Relaxed structures: CsMg4Bi3

In CsMg4Bi3, one Mg atom in 16 was replaced by Zn or In. All runs used one cell of 32 atoms, in which the atoms and the lattice relaxed.

CsMg4Bi3 (P4/mmm), relaxed in PBEsol (our DFT code):
{"group": "P4/mmm", "cell": {"a": 4.813, "c": 11.344}, "sites": [["Bi", "1b", 0, 0, 0.5], ["Bi", "2h", 0.5, 0.5, 0.1932], ["Cs", "1a", 0, 0, 0], ["Mg", "4i", 0, 0.5, 0.3364]]}

CsMg4Bi3 (P4/mmm), relaxed in SOGGA11 (VASP):
{"group": "P4/mmm", "cell": {"a": 4.979, "c": 12.298}, "sites": [["Bi", "1b", 0, 0, 0.5], ["Bi", "2h", 0.5, 0.5, 0.2252], ["Cs", "1a", 0, 0, 0], ["Mg", "4i", 0, 0.5, 0.3504]]}

CsMg4Bi3 (P4/mmm), relaxed in r2SCAN+rVV10+SOC (our DFT code):
{"group": "P4/mmm", "cell": {"a": 4.804, "c": 11.467}, "sites": [["Bi", "1b", 0, 0, 0.5], ["Bi", "2h", 0.5, 0.5, 0.1975], ["Cs", "1a", 0, 0, 0], ["Mg", "4i", 0, 0.5, 0.338]]}

CsMg4Bi3 (P4/mmm), relaxed in HISS (our DFT code):
{"group": "P4/mmm", "cell": {"a": 4.814, "c": 11.681}, "sites": [["Bi", "1b", 0, 0, 0.5], ["Bi", "2h", 0.5, 0.5, 0.2034], ["Cs", "1a", 0, 0, 0], ["Mg", "4i", 0, 0.5, 0.3401]]}

CsMg4Bi3 (P4/mmm), relaxed in HSE06 (our DFT code):
{"group": "P4/mmm", "cell": {"a": 4.818, "c": 11.705}, "sites": [["Bi", "1b", 0, 0, 0.5], ["Bi", "2h", 0.5, 0.5, 0.2023], ["Cs", "1a", 0, 0, 0], ["Mg", "4i", 0, 0.5, 0.3402]]}

Zn substituting for Mg in CsMg4Bi3 (P4/mmm), 1 in 16, relaxed in r2SCAN (our DFT code):
32
Lattice="0 9.6605 0 -9.6056 0 0 4.8028 4.8303 11.6131" pbc="T T T"
Bi -7.252 2.415 2.362
Bi -2.353 2.415 2.362
Bi -7.211 7.245 2.354
Bi -2.394 7.245 2.354
Zn 0 2.415 3.793
Mg -4.803 7.245 3.949
Mg -4.803 2.415 3.997
Mg -7.232 4.83 3.96
Mg -2.373 4.83 3.96
Mg 0 7.245 3.984
Mg -7.232 9.661 3.96
Mg -2.373 9.661 3.96
Bi -4.803 4.832 5.811
Bi 0 4.795 5.791
Bi -4.803 9.659 5.811
Bi 0 9.696 5.791
Mg 0 7.245 7.629
Mg 0 12.076 7.639
Mg -2.387 4.829 7.67
Mg 2.387 4.829 7.67
Mg -4.803 7.245 7.681
Mg -2.387 9.662 7.67
Mg 2.387 9.662 7.67
Mg -4.803 12.076 7.679
Bi -2.392 7.245 9.27
Bi 2.392 7.245 9.27
Bi -2.393 12.076 9.272
Bi 2.393 12.076 9.272
Cs -4.803 9.672 11.609
Cs 0 9.68 11.611
Cs -4.803 14.479 11.609
Cs 0 14.471 11.611

Zn substituting for Mg in CsMg4Bi3 (P4/mmm), 1 in 16, relaxed in PBEsol (our DFT code):
32
Lattice="0 9.6166 0 -9.5668 0 0 4.7834 4.8083 11.3242" pbc="T T T"
Cs -4.783 4.818 0.009
Cs -4.783 9.607 0.009
Bi -7.242 2.404 2.202
Bi -2.325 2.404 2.202
Bi -7.182 7.212 2.191
Bi -2.385 7.212 2.191
Zn 0 2.404 3.696
Mg -4.783 2.404 3.833
Mg -7.201 4.807 3.819
Mg -2.366 4.807 3.819
Mg -4.783 7.212 3.812
Mg 0 7.212 3.847
Mg -7.201 9.618 3.819
Mg -2.366 9.618 3.819
Bi 0 4.757 5.64
Bi 0 9.668 5.64
Bi -4.783 4.807 5.664
Bi -4.783 9.618 5.664
Mg -2.377 4.805 7.517
Mg 2.377 4.805 7.517
Mg -4.783 7.212 7.524
Mg 0 7.212 7.468
Mg -2.377 9.62 7.517
Mg 2.377 9.62 7.517
Mg -4.783 12.021 7.525
Mg 0 12.021 7.506
Bi -2.38 7.212 9.138
Bi 2.38 7.212 9.138
Bi -2.387 12.021 9.152
Bi 2.387 12.021 9.152
Cs -4.783 9.626 11.322
Cs -4.783 14.416 11.322

Zn substituting for Mg in CsMg4Bi3 (P4/mmm), 1 in 16, relaxed in SOGGA11 (VASP):
32
Lattice="0 9.9568 0 -9.8866 0 0 4.9433 4.9784 12.3912" pbc="T T T"
Bi -7.483 2.489 2.905
Bi -2.404 2.489 2.905
Bi -7.413 7.468 2.864
Bi -2.473 7.468 2.864
Zn 0 2.489 4.338
Mg -4.943 2.489 4.443
Mg -7.44 4.986 4.402
Mg -2.447 4.986 4.402
Mg -4.943 7.468 4.394
Mg 0 7.468 4.397
Mg -7.44 9.949 4.402
Mg -2.447 9.949 4.402
Bi -4.943 4.981 6.277
Bi 0 4.963 6.251
Bi -4.943 9.954 6.277
Bi 0 9.972 6.251
Mg 0 12.446 8
Mg -2.46 4.981 8.075
Mg 2.46 4.981 8.075
Mg -4.943 7.468 8.08
Mg 0 7.468 8.055
Mg -2.46 9.954 8.075
Mg 2.46 9.954 8.075
Mg -4.943 12.446 8.086
Bi -2.468 7.468 9.648
Bi 2.468 7.468 9.648
Bi -2.453 12.446 9.629
Bi 2.453 12.446 9.629
Cs 0 4.956 12.029
Cs 0 9.979 12.029
Cs -4.943 4.966 12.067
Cs -4.943 9.969 12.067

Zn substituting for Mg in CsMg4Bi3 (P4/mmm), 1 in 16, relaxed in r2SCAN+rVV10+SOC (our DFT code):
32
Lattice="0 9.5991 0 -9.5466 0 0 4.7733 4.7995 11.4532" pbc="T T T"
Cs -4.773 4.816 0.005
Cs 0 4.81 0.001
Cs -4.773 9.583 0.005
Cs 0 9.589 0.001
Bi -7.206 2.4 2.265
Bi -2.34 2.4 2.265
Bi -7.168 7.199 2.27
Bi -2.379 7.199 2.27
Zn 0 2.4 3.728
Mg -4.773 2.4 3.908
Mg -7.193 4.794 3.882
Mg -2.354 4.794 3.882
Mg -4.773 7.199 3.874
Mg 0 7.199 3.911
Mg -7.193 9.605 3.882
Mg -2.354 9.605 3.882
Bi -4.773 4.798 5.728
Bi 0 4.763 5.714
Bi -4.773 9.601 5.728
Bi 0 9.636 5.714
Mg 0 7.199 7.549
Mg -2.374 4.797 7.586
Mg 2.374 4.797 7.586
Mg -4.773 7.199 7.591
Mg -2.374 9.601 7.586
Mg 2.374 9.601 7.586
Mg -4.773 11.999 7.595
Mg 0 11.999 7.559
Bi -2.379 7.199 9.196
Bi 2.379 7.199 9.196
Bi -2.379 11.999 9.201
Bi 2.379 11.999 9.201

Zn substituting for Mg in CsMg4Bi3 (P4/mmm), 1 in 16, relaxed in HISS (our DFT code):
32
Lattice="0 9.6207 0 -9.5642 0 0 4.7821 4.8104 11.6766" pbc="T T T"
Bi -7.212 2.405 2.39
Bi -2.352 2.405 2.39
Bi -7.18 7.216 2.38
Bi -2.384 7.216 2.38
Zn 0 2.405 3.818
Mg -4.782 2.405 4.024
Mg -7.199 4.81 3.985
Mg -2.365 4.81 3.985
Mg -4.782 7.216 3.973
Mg 0 7.216 4.005
Mg -7.199 9.621 3.985
Mg -2.365 9.621 3.985
Bi -4.782 4.813 5.844
Bi 0 4.777 5.822
Bi -4.782 9.618 5.844
Bi 0 9.655 5.822
Mg -2.377 4.809 7.71
Mg 2.377 4.809 7.71
Mg -4.782 7.216 7.721
Mg 0 7.216 7.669
Mg -2.377 9.622 7.71
Mg 2.377 9.622 7.71
Mg -4.782 12.026 7.718
Mg 0 12.026 7.678
Bi -2.38 7.216 9.308
Bi 2.38 7.216 9.308
Bi -2.383 12.026 9.309
Bi 2.383 12.026 9.309
Cs 0 9.643 11.668
Cs 4.782 9.629 11.675
Cs 0 14.408 11.668
Cs 4.782 14.422 11.675

Zn substituting for Mg in CsMg4Bi3 (P4/mmm), 1 in 16, relaxed in HSE06 (our DFT code):
32
Lattice="0 9.6294 0 -9.5803 0 0 4.7902 4.8147 11.7024" pbc="T T T"
Bi -7.219 2.407 2.38
Bi -2.361 2.407 2.38
Bi -7.194 7.222 2.375
Bi -2.386 7.222 2.375
Zn 0 2.407 3.827
Mg -4.79 2.407 4.032
Mg -7.209 4.814 3.995
Mg -2.371 4.814 3.995
Mg -4.79 7.222 3.981
Mg 0 7.222 4.021
Mg -7.209 9.63 3.995
Mg -2.371 9.63 3.995
Bi 0 4.775 5.835
Bi 0 9.67 5.835
Bi -4.79 4.818 5.858
Bi -4.79 9.626 5.858
Mg -2.381 4.814 7.725
Mg 2.381 4.814 7.725
Mg -4.79 7.222 7.74
Mg 0 7.222 7.679
Mg -2.381 9.631 7.725
Mg 2.381 9.631 7.725
Mg -4.79 12.037 7.732
Mg 0 12.037 7.706
Bi -2.382 7.222 9.339
Bi 2.382 7.222 9.339
Bi -2.39 12.037 9.344
Bi 2.39 12.037 9.344
Cs -4.79 9.639 11.696
Cs 0 9.653 11.695
Cs -4.79 14.434 11.696
Cs 0 14.42 11.695

In substituting for Mg in CsMg4Bi3 (P4/mmm), 1 in 16, relaxed in r2SCAN (our DFT code) (doubtful: the k-mesh, or the interpolation on it, may be too coarse):
32
Lattice="0 9.6821 0 -9.7493 0 0 4.8746 4.8411 11.6185" pbc="T T T"
Cs 0 4.845 0.014
Cs 0 9.678 0.014
Bi -7.085 2.421 2.305
Bi -2.664 2.421 2.305
Bi -7.324 7.262 2.374
Bi -2.426 7.262 2.374
In 0 2.421 3.752
Mg -4.875 7.262 3.939
Mg -7.289 4.832 3.965
Mg -2.46 4.832 3.965
Mg 0 7.262 3.979
Mg -7.289 9.691 3.965
Mg -2.46 9.691 3.965
Mg -4.875 2.421 4.107
Bi -4.875 4.862 5.844
Bi 0 4.861 5.819
Bi -4.875 9.661 5.844
Bi 0 9.662 5.819
Mg 0 12.103 7.636
Mg -2.428 4.842 7.662
Mg 2.428 4.842 7.662
Mg -4.875 7.262 7.712
Mg 0 7.262 7.687
Mg -2.428 9.681 7.662
Mg 2.428 9.681 7.662
Mg -4.875 12.103 7.696
Bi -2.434 7.262 9.272
Bi 2.434 7.262 9.272
Bi -2.432 12.103 9.253
Bi 2.432 12.103 9.253
Cs 0 9.759 11.558
Cs 0 14.446 11.558

In substituting for Mg in CsMg4Bi3 (P4/mmm), 1 in 16, relaxed in PBEsol (our DFT code) (doubtful: the k-mesh, or the interpolation on it, may be too coarse):
32
Lattice="0 9.6454 0 -9.7165 0 0 4.8582 4.8227 11.3041" pbc="T T T"
Cs 0 4.824 0.016
Cs 0 9.644 0.016
Bi -7.089 2.411 2.14
Bi -2.628 2.411 2.14
Bi -7.3 7.234 2.204
Bi -2.416 7.234 2.204
In 0 2.411 3.636
Mg -7.265 4.814 3.82
Mg -2.452 4.814 3.82
Mg -4.858 7.234 3.792
Mg 0 7.234 3.827
Mg -7.265 9.654 3.82
Mg -2.452 9.654 3.82
Mg -4.858 2.411 3.937
Bi -4.858 4.844 5.685
Bi 0 4.835 5.657
Bi -4.858 9.624 5.685
Bi 0 9.633 5.657
Mg -2.421 4.819 7.491
Mg 2.421 4.819 7.491
Mg -4.858 7.234 7.545
Mg 0 7.234 7.512
Mg -2.421 9.649 7.491
Mg 2.421 9.649 7.491
Mg -4.858 12.057 7.524
Mg 0 12.057 7.477
Bi -2.418 7.234 9.123
Bi 2.418 7.234 9.123
Bi -2.428 12.057 9.112
Bi 2.428 12.057 9.112
Cs 0 9.727 11.249
Cs 0 14.387 11.249

In substituting for Mg in CsMg4Bi3 (P4/mmm), 1 in 16, relaxed in r2SCAN+rVV10+SOC (our DFT code) (doubtful: the k-mesh, or the interpolation on it, may be too coarse):
32
Lattice="0 9.611 0 -9.6968 0 0 4.8484 4.8055 11.4537" pbc="T T T"
Cs 0 4.802 0.024
Cs 0 9.614 0.024
Bi -7.025 2.403 2.203
Bi -2.672 2.403 2.203
Bi -7.291 7.208 2.287
Bi -2.405 7.208 2.287
In 0 2.403 3.656
Mg -7.258 4.789 3.886
Mg -2.438 4.789 3.886
Mg -4.848 7.208 3.855
Mg 0 7.208 3.904
Mg -7.258 9.628 3.886
Mg -2.438 9.628 3.886
Mg -4.848 2.403 4.031
Bi 0 4.826 5.743
Bi 0 9.591 5.743
Bi -4.848 4.827 5.758
Bi -4.848 9.589 5.758
Mg -2.418 4.806 7.573
Mg 2.418 4.806 7.573
Mg -4.848 7.208 7.627
Mg 0 7.208 7.61
Mg -2.418 9.611 7.573
Mg 2.418 9.611 7.573
Mg -4.848 12.014 7.608
Mg 0 12.014 7.558
Bi -2.419 7.208 9.199
Bi 2.419 7.208 9.199
Bi -2.426 12.014 9.178
Bi 2.426 12.014 9.178
Cs 0 9.702 11.396
Cs 0 14.326 11.396

In substituting for Mg in CsMg4Bi3 (P4/mmm), 1 in 16, relaxed in HSE06 (our DFT code):
32
Lattice="0 9.7109 0 -9.6702 0 0 4.8351 4.8555 11.6861" pbc="T T T"
Cs 0 4.87 -0.001
Cs 0 9.696 -0.001
Bi -7.141 2.428 2.348
Bi -2.529 2.428 2.348
Bi -7.252 7.283 2.352
Bi -2.418 7.283 2.352
In 0 2.428 3.994
Mg -7.238 4.873 3.978
Mg -2.432 4.873 3.978
Mg -4.835 7.283 3.959
Mg 0 7.283 3.964
Mg -7.238 9.694 3.978
Mg -2.432 9.694 3.978
Mg -4.835 2.428 4.084
Bi -4.835 4.876 5.859
Bi 0 4.951 5.858
Bi 0 9.615 5.858
Bi -4.835 9.69 5.859
Mg 0 12.139 7.601
Mg -2.414 4.872 7.715
Mg 2.414 4.872 7.715
Mg -4.835 7.283 7.74
Mg -2.414 9.695 7.715
Mg 2.414 9.695 7.715
Mg -4.835 12.139 7.717
Mg 0 7.283 7.781
Bi -2.394 12.139 9.277
Bi 2.394 12.139 9.277
Bi -2.434 7.283 9.358
Bi 2.434 7.283 9.358
Cs 0 9.769 11.633
Cs 0 14.508 11.633
